Crystal record: Na4Lu4SeS7 (R3m)

This crystal was modelled from NaGdSe2 (R-3m) by replacing Gd by Lu, then replacing 87.5% of the Se by S in an ordered pattern.

We optimised the atoms and lattice with plane-wave HSE06 in VASP, keeping the symmetry. For comparison we relaxed it with r2SCAN (VASP) and the machine-learned potential PET-OMAD-S.

Computing times, on virtual CPUs of a shared Intel Xeon server
Method | k-points | One run
HSE06 (VASP) | 2×2×2 | 7.5 min on 16 CPUs
r2SCAN (VASP) | 4×4×4 | 3.1 min on 12 CPUs
HSEsol (VASP) | 2×2×2 | 4.8 min on 16 CPUs
PET-OMAD-S | n/a | under 1 s on 1 CPU
One run is the wall time to compute the 16-atom cell from scratch, at fixed geometry with those k-points, plus any analysis of its bands, orbitals and charges, which differs between methods. Semilocal runs correct the energies, forces and stresses of HSE06 (VASP) for a coarse k-mesh, and a single run's time leaves them out.

The formation energy's elemental references include the S8 molecule. The HSE06 k-mesh is coarse, which can put its gap about 0.05 eV off.

Band gap (eV): HSE06 gives 3.19, r2SCAN gives 2.57
Formation energy (eV/atom): HSE06 gives −1.984, r2SCAN gives −2.094, PET-OMAD-S gives −1.694
Volume per atom (Å³): HSE06 gives 22.26, r2SCAN gives 21.94, PET-OMAD-S gives 21.57
Bulk modulus (GPa): PET-OMAD-S gives 51
Harmonic-mean electron mass (m_e): r2SCAN gives 0.513
Harmonic-mean hole mass (m_e): r2SCAN gives 0.52

In HSE06 the gap is direct in this ordered cell; the valence edge is mainly S p; the conduction edge is mainly Lu d.

At 0 K, PET-OMAD-S finds no imaginary vibration at the zone centre. Its HSE06 energy of mixing from NaLuSe2 and NaLuS2 in the R-3m structure is +4 meV/atom.

Trigonal, R3m (No. 160, hexagonal axes), with a = 7.843 Å, c = 20.062 Å
Na 9b (0.3397, 0.1699, 0.1656), 3a (0, 0, 0.5008)
S 3a (0, 0, 0.7419), 9b (0.1672, 0.3345, 0.0743), 9b (0.0001, 0.5001, 0.2602)
Se 3a (0, 0, 0.2535)
Lu 9b (0.5013, 0.0026, 0.0010), 3a (0, 0, 0.0007)